Relaxed structures: SrMg2Sb2

In SrMg2Sb2, one Mg atom in 12 was replaced by Al, Ag or Cd. All runs used one cell of 30 atoms, in which the atoms and the lattice relaxed.

Al substituting for Mg in SrMg2Sb2 (P-3m1), 1 in 12, spin-polarized, relaxed in r2SCAN (VASP):
{"group": "P31m", "cell": {"a": 8.193, "c": 15.619}, "sites": [["Al", "1a", 0, 0, 0.1853], ["Mg", "1a", 0, 0, 0.6858], ["Mg", "2b", "1/3", "2/3", 0.1869], ["Mg", "2b", "1/3", "2/3", 0.6851], ["Mg", "3c", 0, 0.6629, 0.3155], ["Mg", "3c", 0, 0.6672, 0.814], ["Sb", "1a", 0, 0, 0.3642], ["Sb", "1a", 0, 0, 0.8719], ["Sb", "2b", "1/3", "2/3", 0.3713], ["Sb", "2b", "1/3", "2/3", 0.871], ["Sb", "3c", 0, 0.667, 0.6283], ["Sb", "3c", 0, 0.6749, 0.1315], ["Sr", "3c", 0, 0.3327, 0.4991], ["Sr", "3c", 0, 0.335, 0.9995]]}

Al substituting for Mg in SrMg2Sb2 (P-3m1), 1 in 12, spin-polarized, relaxed in PBEsol (VASP):
{"group": "P31m", "cell": {"a": 8.154, "c": 15.382}, "sites": [["Al", "1a", 0, 0, 0.1847], ["Mg", "1a", 0, 0, 0.6853], ["Mg", "2b", "1/3", "2/3", 0.1864], ["Mg", "2b", "1/3", "2/3", 0.6843], ["Mg", "3c", 0, 0.6626, 0.3164], ["Mg", "3c", 0, 0.6674, 0.8145], ["Sb", "1a", 0, 0, 0.3659], ["Sb", "1a", 0, 0, 0.8744], ["Sb", "2b", "1/3", "2/3", 0.3737], ["Sb", "2b", "1/3", "2/3", 0.873], ["Sb", "3c", 0, 0.667, 0.6261], ["Sb", "3c", 0, 0.6756, 0.1296], ["Sr", "3c", 0, 0.3324, 0.499], ["Sr", "3c", 0, 0.3357, 0.9995]]}

Ag substituting for Mg in SrMg2Sb2 (P-3m1), 1 in 12, relaxed in r2SCAN (VASP):
{"group": "P31m", "cell": {"a": 8.159, "c": 15.729}, "sites": [["Ag", "1a", 0, 0, 0.1876], ["Mg", "1a", 0, 0, 0.6858], ["Mg", "2b", "1/3", "2/3", 0.1857], ["Mg", "2b", "1/3", "2/3", 0.6869], ["Mg", "3c", 0, 0.6659, 0.8142], ["Mg", "3c", 0, 0.6746, 0.311], ["Sb", "1a", 0, 0, 0.3753], ["Sb", "1a", 0, 0, 0.8704], ["Sb", "2b", "1/3", "2/3", 0.3694], ["Sb", "2b", "1/3", "2/3", 0.872], ["Sb", "3c", 0, 0.6664, 0.6294], ["Sb", "3c", 0, 0.6669, 0.1284], ["Sr", "3c", 0, 0.3294, 0.0023], ["Sr", "3c", 0, 0.3345, 0.4989]]}

Ag substituting for Mg in SrMg2Sb2 (P-3m1), 1 in 12, relaxed in PBEsol (VASP):
{"group": "P31m", "cell": {"a": 8.111, "c": 15.503}, "sites": [["Ag", "1a", 0, 0, 0.811], ["Mg", "1a", 0, 0, 0.3146], ["Mg", "2b", "1/3", "2/3", 0.3136], ["Mg", "2b", "1/3", "2/3", 0.8155], ["Mg", "3c", 0, 0.325, 0.6886], ["Mg", "3c", 0, 0.3339, 0.1853], ["Sb", "1a", 0, 0, 0.1272], ["Sb", "1a", 0, 0, 0.6226], ["Sb", "2b", "1/3", "2/3", 0.1257], ["Sb", "2b", "1/3", "2/3", 0.6289], ["Sb", "3c", 0, 0.3298, 0.8735], ["Sb", "3c", 0, 0.3335, 0.3729], ["Sr", "3c", 0, 0.6652, 0.5013], ["Sr", "3c", 0, 0.6695, 0.9974]]}

Cd substituting for Mg in SrMg2Sb2 (P-3m1), 1 in 12, relaxed in r2SCAN (VASP):
{"group": "P31m", "cell": {"a": 8.184, "c": 15.74}, "sites": [["Cd", "1a", 0, 0, 0.1846], ["Mg", "1a", 0, 0, 0.686], ["Mg", "2b", "1/3", "2/3", 0.1871], ["Mg", "2b", "1/3", "2/3", 0.6865], ["Mg", "3c", 0, 0.6662, 0.8137], ["Mg", "3c", 0, 0.6682, 0.3135], ["Sb", "1a", 0, 0, 0.3729], ["Sb", "1a", 0, 0, 0.8705], ["Sb", "2b", "1/3", "2/3", 0.3708], ["Sb", "2b", "1/3", "2/3", 0.871], ["Sb", "3c", 0, 0.6628, 0.1285], ["Sb", "3c", 0, 0.6667, 0.6292], ["Sr", "3c", 0, 0.3309, 0.9999], ["Sr", "3c", 0, 0.3342, 0.5001]]}

Cd substituting for Mg in SrMg2Sb2 (P-3m1), 1 in 12, relaxed in PBEsol (VASP):
{"group": "P31m", "cell": {"a": 8.14, "c": 15.515}, "sites": [["Cd", "1a", 0, 0, 0.1849], ["Mg", "1a", 0, 0, 0.6856], ["Mg", "2b", "1/3", "2/3", 0.1864], ["Mg", "2b", "1/3", "2/3", 0.686], ["Mg", "3c", 0, 0.6662, 0.8142], ["Mg", "3c", 0, 0.6684, 0.3139], ["Sb", "1a", 0, 0, 0.3747], ["Sb", "1a", 0, 0, 0.8726], ["Sb", "2b", "1/3", "2/3", 0.3728], ["Sb", "2b", "1/3", "2/3", 0.8732], ["Sb", "3c", 0, 0.6644, 0.1265], ["Sb", "3c", 0, 0.6668, 0.627], ["Sr", "3c", 0, 0.3312, 0.0001], ["Sr", "3c", 0, 0.3342, 0.5]]}
